Relaxed structures: ScInTe3

In ScInTe3, every In atom was replaced by Ga, Lu, Au or Tl. Each began in the structure of ScInTe3, and the atoms and the lattice relaxed within its symmetry.

ScInTe3 (Cmc21), relaxed in HSE06+D3(BJ):
{"group": "Cmc2_1", "cell": {"a": 4.216, "b": 21.084, "c": 6.937}, "sites": [["In", "4a", 0, 0.3813, 0.9183], ["Sc", "4a", 0, 0.1658, 0.003], ["Te", "4a", 0, 0.054, 0.2464], ["Te", "4a", 0, 0.266, 0.7134], ["Te", "4a", 0, 0.4, 0.3053]]}

ScGaTe3 (Cmc21), relaxed in rVV10:
{"group": "Cmc2_1", "cell": {"a": 4.209, "b": 21.849, "c": 6.955}, "sites": [["Ga", "4a", 0, 0.3833, 0.5879], ["Sc", "4a", 0, 0.166, 0.503], ["Te", "4a", 0, 0.0573, 0.2445], ["Te", "4a", 0, 0.2726, 0.7669], ["Te", "4a", 0, 0.3979, 0.2114]]}

ScGaTe3 (Cmc21), relaxed in HSE06+D3(BJ):
{"group": "Cmc2_1", "cell": {"a": 4.08, "b": 21.169, "c": 6.752}, "sites": [["Ga", "4a", 0, 0.3828, 0.9092], ["Sc", "4a", 0, 0.1644, 0.0009], ["Te", "4a", 0, 0.0552, 0.2584], ["Te", "4a", 0, 0.2716, 0.7332], ["Te", "4a", 0, 0.3991, 0.2846]]}

ScLuTe3 (Cmc21), unstable to distortion according to a learned potential, relaxed in rVV10:
{"group": "Cmc2_1", "cell": {"a": 4.261, "b": 20.823, "c": 7.35}, "sites": [["Lu", "4a", 0, 0.3449, 0.9693], ["Sc", "4a", 0, 0.1562, 0.9725], ["Te", "4a", 0, 0.0798, 0.294], ["Te", "4a", 0, 0.2503, 0.6363], ["Te", "4a", 0, 0.4164, 0.3143]]}

ScLuTe3 (Cmc21), unstable to distortion according to a learned potential, relaxed in r2SCAN+rVV10:
{"group": "Cmc2_1", "cell": {"a": 4.213, "b": 20.843, "c": 7.272}, "sites": [["Lu", "4a", 0, 0.3436, 0.9693], ["Sc", "4a", 0, 0.1572, 0.9723], ["Te", "4a", 0, 0.0821, 0.2949], ["Te", "4a", 0, 0.2503, 0.6365], ["Te", "4a", 0, 0.4145, 0.3134]]}

ScLuTe3 (Cmc21), unstable to distortion according to a learned potential, relaxed in HSE06+D3(BJ):
{"group": "Cmc2_1", "cell": {"a": 4.149, "b": 20.205, "c": 7.144}, "sites": [["Lu", "4a", 0, 0.3463, 0.9695], ["Sc", "4a", 0, 0.1563, 0.9723], ["Te", "4a", 0, 0.0768, 0.2922], ["Te", "4a", 0, 0.2503, 0.6362], ["Te", "4a", 0, 0.4189, 0.3163]]}

ScAuTe3 (Cmc21), relaxed in rVV10:
{"group": "Cmc2_1", "cell": {"a": 4.061, "b": 21.081, "c": 6.782}, "sites": [["Au", "4a", 0, 0.3911, 0.836], ["Sc", "4a", 0, 0.1606, 0.0387], ["Te", "4a", 0, 0.0185, 0.3034], ["Te", "4a", 0, 0.2644, 0.7399], ["Te", "4a", 0, 0.3876, 0.2684]]}

ScAuTe3 (Cmc21), relaxed in r2SCAN+rVV10:
{"group": "Cmc2_1", "cell": {"a": 4.0, "b": 20.654, "c": 6.694}, "sites": [["Au", "4a", 0, 0.3905, 0.8441], ["Sc", "4a", 0, 0.1597, 0.0371], ["Te", "4a", 0, 0.021, 0.2985], ["Te", "4a", 0, 0.2651, 0.7406], ["Te", "4a", 0, 0.3903, 0.2662]]}

ScAuTe3 (Cmc21), relaxed in HSE06+D3(BJ):
{"group": "Cmc2_1", "cell": {"a": 3.899, "b": 20.113, "c": 6.608}, "sites": [["Au", "4a", 0, 0.3911, 0.8435], ["Sc", "4a", 0, 0.159, 0.0402], ["Te", "4a", 0, 0.0153, 0.3025], ["Te", "4a", 0, 0.2629, 0.7384], ["Te", "4a", 0, 0.388, 0.2619]]}

ScTlTe3 (Cmc21), relaxed in rVV10:
{"group": "Cmc2_1", "cell": {"a": 4.317, "b": 21.551, "c": 7.336}, "sites": [["Sc", "4a", 0, 0.1714, 0.0015], ["Te", "4a", 0, 0.0559, 0.2159], ["Te", "4a", 0, 0.2636, 0.7075], ["Te", "4a", 0, 0.4019, 0.3277], ["Tl", "4a", 0, 0.3841, 0.9337]]}

ScTlTe3 (Cmc21), relaxed in r2SCAN+rVV10:
{"group": "Cmc2_1", "cell": {"a": 4.309, "b": 21.678, "c": 7.126}, "sites": [["Sc", "4a", 0, 0.1695, 0.0003], ["Te", "4a", 0, 0.0577, 0.2317], ["Te", "4a", 0, 0.2659, 0.7116], ["Te", "4a", 0, 0.3989, 0.3162], ["Tl", "4a", 0, 0.3819, 0.9266]]}

ScTlTe3 (Cmc21), relaxed in HSE06+D3(BJ):
{"group": "Cmc2_1", "cell": {"a": 4.242, "b": 20.98, "c": 6.974}, "sites": [["Sc", "4a", 0, 0.1673, 0.4956], ["Te", "4a", 0, 0.0532, 0.2647], ["Te", "4a", 0, 0.2639, 0.7921], ["Te", "4a", 0, 0.4017, 0.1852], ["Tl", "4a", 0, 0.3817, 0.576]]}

ScTlTe3 (Cmc21), held on the lattice of ScInTe3, relaxed in rVV10:
{"group": "Cmc2_1", "cell": {"a": 4.346, "b": 21.783, "c": 7.152}, "sites": [["Sc", "4a", 0, 0.1696, 0.0026], ["Te", "4a", 0, 0.0552, 0.2232], ["Te", "4a", 0, 0.2635, 0.7062], ["Te", "4a", 0, 0.4017, 0.3257], ["Tl", "4a", 0, 0.3821, 0.9287]]}

ScTlTe3 (Cmc21), held on the lattice of ScInTe3, relaxed in r2SCAN+rVV10:
{"group": "Cmc2_1", "cell": {"a": 4.285, "b": 21.824, "c": 7.063}, "sites": [["Sc", "4a", 0, 0.169, 0.0014], ["Te", "4a", 0, 0.0577, 0.2319], ["Te", "4a", 0, 0.2655, 0.7113], ["Te", "4a", 0, 0.3992, 0.3163], ["Tl", "4a", 0, 0.3807, 0.9255]]}

ScTlTe3 (Cmc21), held on the lattice of ScInTe3, relaxed in HSE06+D3(BJ):
{"group": "Cmc2_1", "cell": {"a": 4.218, "b": 21.077, "c": 6.936}, "sites": [["Sc", "4a", 0, 0.167, 0.0054], ["Te", "4a", 0, 0.0531, 0.2351], ["Te", "4a", 0, 0.2636, 0.7081], ["Te", "4a", 0, 0.4021, 0.3146], ["Tl", "4a", 0, 0.381, 0.9232]]}
